Computed properties of Hg4Cd3Se2Te5 (R3m)

Hg4Cd3Se2Te5 was built from Hg4Zn3Se2Te5 (R3m; itself made from HgTe by substitution) by replacing Zn by Cd.

How was it computed?
r2SCAN: meta-GGA DFT (VASP), gave the structure
PBEsol: plane-wave DFT (VASP), relaxed for itself
PET-OMAD-S: machine-learned potential, relaxed for itself
SOGGA: plane-wave DFT (VASP), relaxed for itself

Computing times, on virtual CPUs of a shared Intel Xeon server
Method | k-points | One run
r2SCAN (VASP) | 7×7×7 | 6.5 min on 16 CPUs
PBEsol (VASP) | 7×7×7 | 2.8 min on 8 CPUs
SOGGA (VASP) | 7×7×7 | 2.2 min on 8 CPUs
HSE06 (VASP) | 4×4×4 | 56 min on 16 CPUs
PET-OMAD-S | n/a | 1.9 s on 1 CPU
One run is the wall time to compute the 14-atom cell from scratch, at fixed geometry with those k-points, plus any analysis of its bands, orbitals and charges, which differs between methods. Semilocal runs correct the energies, forces and stresses of HSE06 (VASP) for a coarse k-mesh, and a single run's time leaves them out.

SOGGA is a GGA for solids, which keeps the gradient expansion to second order.

Where are the atoms?
The crystal is trigonal (R3m). Its primitive cell in fractional coordinates:
a, b, c = 4.57, 4.57, 26.179 Å; α, β, γ = 95.01°, 95.01°, 60°
Cd 0.2834 0.2834 0.8501
Cd 0.5733 0.5733 0.7198
Cd 0.7149 0.7149 0.1446
Se 0.2493 0.2493 0.7478
Se 0.1073 0.1073 0.322
Te 0.9627 0.9627 0.8881
Te 0.5368 0.5368 0.6105
Te 0.821 0.821 0.4631
Te 0.3942 0.3942 0.1826
Te 0.6786 0.6786 0.0357
Hg 0.999 0.999 0.9969
Hg 0.8572 0.8572 0.5717
Hg 0.1416 0.1416 0.4249
Hg 0.4307 0.4307 0.2922

What is known of its stability?
At 0 K, PET-OMAD-S finds no imaginary vibration in a supercell of 56 atoms.

What does the calculation predict?
Property | r2SCAN | PBEsol | PET-OMAD-S | SOGGA
Formation energy (eV/atom) | −0.370 | −0.264 | −0.261 | −0.231
Volume per atom (Å³) | 33.65 | 32.75 | 32.73 | 32.32
Bulk modulus (GPa) | n/a | n/a | 42 | n/a

It has no band gap in r2SCAN.